Relaxed structures: MgZr2Rh

Hydrostatic pressure was applied to MgZr2Rh. The atoms and the lattice relaxed at each pressure.

MgZr2Rh (P4mm), relaxed in optB88-vdW (VASP):
{"group": "P4mm", "cell": {"a": 3.26, "c": 7.392}, "sites": [["Mg", "1a", 0, 0, 0.0002], ["Rh", "1b", 0.5, 0.5, 0.2132], ["Zr", "1a", 0, 0, 0.418], ["Zr", "1b", 0.5, 0.5, 0.7004]]}

MgZr2Rh (P4mm), relaxed in LAK (VASP):
{"group": "P4mm", "cell": {"a": 3.301, "c": 7.52}, "sites": [["Mg", "1a", 0, 0, 0.0021], ["Rh", "1b", 0.5, 0.5, 0.2104], ["Zr", "1a", 0, 0, 0.4174], ["Zr", "1b", 0.5, 0.5, 0.702]]}

MgZr2Rh (P4mm), relaxed in MS0 (VASP):
{"group": "P4mm", "cell": {"a": 3.242, "c": 7.447}, "sites": [["Mg", "1a", 0, 0, 0.0026], ["Rh", "1b", 0.5, 0.5, 0.2127], ["Zr", "1a", 0, 0, 0.4166], ["Zr", "1b", 0.5, 0.5, 0.7]]}

MgZr2Rh (P4mm), relaxed in HISS (our DFT code):
{"group": "P4mm", "cell": {"a": 3.233, "c": 7.485}, "sites": [["Mg", "1a", 0, 0, 0.0045], ["Rh", "1b", 0.5, 0.5, 0.2115], ["Zr", "1a", 0, 0, 0.4176], ["Zr", "1b", 0.5, 0.5, 0.6983]]}

MgZr2Rh (P4mm), at 1.5 GPa, relaxed in r2SCAN (our DFT code):
{"group": "P4mm", "cell": {"a": 3.24, "c": 7.383}, "sites": [["Mg", "1a", 0, 0, 0.0014], ["Rh", "1b", 0.5, 0.5, 0.2128], ["Zr", "1a", 0, 0, 0.4171], ["Zr", "1b", 0.5, 0.5, 0.7007]]}

MgZr2Rh (P4mm), at 1.5 GPa, relaxed in PBEsol (our DFT code):
{"group": "P4mm", "cell": {"a": 3.216, "c": 7.298}, "sites": [["Mg", "1a", 0, 0, 0.9992], ["Rh", "1b", 0.5, 0.5, 0.2146], ["Zr", "1a", 0, 0, 0.418], ["Zr", "1b", 0.5, 0.5, 0.7001]]}

MgZr2Rh (P4mm), at 1.5 GPa, relaxed in optB88-vdW (VASP):
{"group": "P4mm", "cell": {"a": 3.247, "c": 7.336}, "sites": [["Mg", "1a", 0, 0, 0.9996], ["Rh", "1b", 0.5, 0.5, 0.2118], ["Zr", "1a", 0, 0, 0.4187], ["Zr", "1b", 0.5, 0.5, 0.7018]]}

MgZr2Rh (P4mm), at 1.5 GPa, relaxed in LAK (VASP):
{"group": "P4mm", "cell": {"a": 3.288, "c": 7.46}, "sites": [["Mg", "1a", 0, 0, 0.0016], ["Rh", "1b", 0.5, 0.5, 0.209], ["Zr", "1a", 0, 0, 0.418], ["Zr", "1b", 0.5, 0.5, 0.7033]]}

MgZr2Rh (P4mm), at 1.5 GPa, relaxed in MS0 (VASP):
{"group": "P4mm", "cell": {"a": 3.23, "c": 7.384}, "sites": [["Mg", "1a", 0, 0, 0.002], ["Rh", "1b", 0.5, 0.5, 0.211], ["Zr", "1a", 0, 0, 0.4173], ["Zr", "1b", 0.5, 0.5, 0.7016]]}

MgZr2Rh (P4mm), at 1.5 GPa, relaxed in HISS (our DFT code):
{"group": "P4mm", "cell": {"a": 3.221, "c": 7.429}, "sites": [["Mg", "1a", 0, 0, 0.0038], ["Rh", "1b", 0.5, 0.5, 0.2102], ["Zr", "1a", 0, 0, 0.4181], ["Zr", "1b", 0.5, 0.5, 0.6998]]}

MgZr2Rh (P4mm), at 1.5 GPa, relaxed in HSE06 (our DFT code):
{"group": "P4mm", "cell": {"a": 3.224, "c": 7.411}, "sites": [["Mg", "1a", 0, 0, 0.0022], ["Rh", "1b", 0.5, 0.5, 0.2123], ["Zr", "1a", 0, 0, 0.4178], ["Zr", "1b", 0.5, 0.5, 0.6996]]}

MgZr2Rh (P4mm), at 3 GPa, relaxed in r2SCAN (our DFT code):
{"group": "P4mm", "cell": {"a": 3.228, "c": 7.331}, "sites": [["Mg", "1a", 0, 0, 0.0008], ["Rh", "1b", 0.5, 0.5, 0.2115], ["Zr", "1a", 0, 0, 0.4177], ["Zr", "1b", 0.5, 0.5, 0.7019]]}

MgZr2Rh (P4mm), at 3 GPa, relaxed in PBEsol (our DFT code):
{"group": "P4mm", "cell": {"a": 3.205, "c": 7.248}, "sites": [["Mg", "1a", 0, 0, 0.9986], ["Rh", "1b", 0.5, 0.5, 0.2134], ["Zr", "1a", 0, 0, 0.4186], ["Zr", "1b", 0.5, 0.5, 0.7013]]}

MgZr2Rh (P4mm), at 3 GPa, relaxed in optB88-vdW (VASP):
{"group": "P4mm", "cell": {"a": 3.235, "c": 7.285}, "sites": [["Mg", "1a", 0, 0, 0.9991], ["Rh", "1b", 0.5, 0.5, 0.2105], ["Zr", "1a", 0, 0, 0.4193], ["Zr", "1b", 0.5, 0.5, 0.703]]}

MgZr2Rh (P4mm), at 3 GPa, relaxed in LAK (VASP):
{"group": "P4mm", "cell": {"a": 3.275, "c": 7.407}, "sites": [["Mg", "1a", 0, 0, 0.0012], ["Rh", "1b", 0.5, 0.5, 0.2077], ["Zr", "1a", 0, 0, 0.4185], ["Zr", "1b", 0.5, 0.5, 0.7045]]}

MgZr2Rh (P4mm), at 3 GPa, relaxed in MS0 (VASP):
{"group": "P4mm", "cell": {"a": 3.219, "c": 7.331}, "sites": [["Mg", "1a", 0, 0, 0.0014], ["Rh", "1b", 0.5, 0.5, 0.2097], ["Zr", "1a", 0, 0, 0.418], ["Zr", "1b", 0.5, 0.5, 0.7029]]}

MgZr2Rh (P4mm), at 3 GPa, relaxed in HISS (our DFT code):
{"group": "P4mm", "cell": {"a": 3.21, "c": 7.378}, "sites": [["Mg", "1a", 0, 0, 0.0032], ["Rh", "1b", 0.5, 0.5, 0.209], ["Zr", "1a", 0, 0, 0.4186], ["Zr", "1b", 0.5, 0.5, 0.7011]]}

MgZr2Rh (P4mm), at 3 GPa, relaxed in HSE06 (our DFT code):
{"group": "P4mm", "cell": {"a": 3.212, "c": 7.36}, "sites": [["Mg", "1a", 0, 0, 0.0016], ["Rh", "1b", 0.5, 0.5, 0.2111], ["Zr", "1a", 0, 0, 0.4184], ["Zr", "1b", 0.5, 0.5, 0.7008]]}

MgZr2Rh (P4mm), at 4.5 GPa, relaxed in r2SCAN (our DFT code):
{"group": "P4mm", "cell": {"a": 3.217, "c": 7.283}, "sites": [["Mg", "1a", 0, 0, 0.0003], ["Rh", "1b", 0.5, 0.5, 0.2104], ["Zr", "1a", 0, 0, 0.4182], ["Zr", "1b", 0.5, 0.5, 0.7029]]}

MgZr2Rh (P4mm), at 4.5 GPa, relaxed in PBEsol (our DFT code):
{"group": "P4mm", "cell": {"a": 3.194, "c": 7.202}, "sites": [["Mg", "1a", 0, 0, 0.9981], ["Rh", "1b", 0.5, 0.5, 0.2122], ["Zr", "1a", 0, 0, 0.4192], ["Zr", "1b", 0.5, 0.5, 0.7024]]}

MgZr2Rh (P4mm), at 4.5 GPa, relaxed in optB88-vdW (VASP):
{"group": "P4mm", "cell": {"a": 3.224, "c": 7.237}, "sites": [["Mg", "1a", 0, 0, 0.9986], ["Rh", "1b", 0.5, 0.5, 0.2093], ["Zr", "1a", 0, 0, 0.4199], ["Zr", "1b", 0.5, 0.5, 0.7041]]}

MgZr2Rh (P4mm), at 4.5 GPa, relaxed in LAK (VASP):
{"group": "P4mm", "cell": {"a": 3.263, "c": 7.357}, "sites": [["Mg", "1a", 0, 0, 0.0008], ["Rh", "1b", 0.5, 0.5, 0.2066], ["Zr", "1a", 0, 0, 0.419], ["Zr", "1b", 0.5, 0.5, 0.7055]]}

MgZr2Rh (P4mm), at 4.5 GPa, relaxed in MS0 (VASP):
{"group": "P4mm", "cell": {"a": 3.207, "c": 7.286}, "sites": [["Mg", "1a", 0, 0, 0.0007], ["Rh", "1b", 0.5, 0.5, 0.2088], ["Zr", "1a", 0, 0, 0.4185], ["Zr", "1b", 0.5, 0.5, 0.7038]]}

MgZr2Rh (P4mm), at 4.5 GPa, relaxed in HISS (our DFT code):
{"group": "P4mm", "cell": {"a": 3.199, "c": 7.332}, "sites": [["Mg", "1a", 0, 0, 0.0027], ["Rh", "1b", 0.5, 0.5, 0.2079], ["Zr", "1a", 0, 0, 0.4191], ["Zr", "1b", 0.5, 0.5, 0.7022]]}

MgZr2Rh (P4mm), at 4.5 GPa, relaxed in HSE06 (our DFT code):
{"group": "P4mm", "cell": {"a": 3.202, "c": 7.311}, "sites": [["Mg", "1a", 0, 0, 0.0011], ["Rh", "1b", 0.5, 0.5, 0.21], ["Zr", "1a", 0, 0, 0.4189], ["Zr", "1b", 0.5, 0.5, 0.7019]]}

MgZr2Rh (P4mm), at 6 GPa, relaxed in PBEsol (our DFT code):
{"group": "P4mm", "cell": {"a": 3.184, "c": 7.158}, "sites": [["Mg", "1a", 0, 0, 0.9977], ["Rh", "1b", 0.5, 0.5, 0.2112], ["Zr", "1a", 0, 0, 0.4197], ["Zr", "1b", 0.5, 0.5, 0.7034]]}

MgZr2Rh (P4mm), at 6 GPa, relaxed in optB88-vdW (VASP):
{"group": "P4mm", "cell": {"a": 3.213, "c": 7.193}, "sites": [["Mg", "1a", 0, 0, 0.9981], ["Rh", "1b", 0.5, 0.5, 0.2082], ["Zr", "1a", 0, 0, 0.4204], ["Zr", "1b", 0.5, 0.5, 0.7051]]}

MgZr2Rh (P4mm), at 6 GPa, relaxed in LAK (VASP):
{"group": "P4mm", "cell": {"a": 3.252, "c": 7.311}, "sites": [["Mg", "1a", 0, 0, 0.0004], ["Rh", "1b", 0.5, 0.5, 0.2055], ["Zr", "1a", 0, 0, 0.4195], ["Zr", "1b", 0.5, 0.5, 0.7065]]}

MgZr2Rh (P4mm), at 6 GPa, relaxed in MS0 (VASP):
{"group": "P4mm", "cell": {"a": 3.196, "c": 7.247}, "sites": [["Mg", "1a", 0, 0, 0.0002], ["Rh", "1b", 0.5, 0.5, 0.2081], ["Zr", "1a", 0, 0, 0.419], ["Zr", "1b", 0.5, 0.5, 0.7046]]}

MgZr2Rh (P4mm), at 6 GPa, relaxed in HISS (our DFT code):
{"group": "P4mm", "cell": {"a": 3.189, "c": 7.288}, "sites": [["Mg", "1a", 0, 0, 0.0022], ["Rh", "1b", 0.5, 0.5, 0.2069], ["Zr", "1a", 0, 0, 0.4196], ["Zr", "1b", 0.5, 0.5, 0.7033]]}

MgZr2Rh (P4mm), at 6 GPa, relaxed in HSE06 (our DFT code):
{"group": "P4mm", "cell": {"a": 3.191, "c": 7.268}, "sites": [["Mg", "1a", 0, 0, 0.0006], ["Rh", "1b", 0.5, 0.5, 0.209], ["Zr", "1a", 0, 0, 0.4193], ["Zr", "1b", 0.5, 0.5, 0.7029]]}
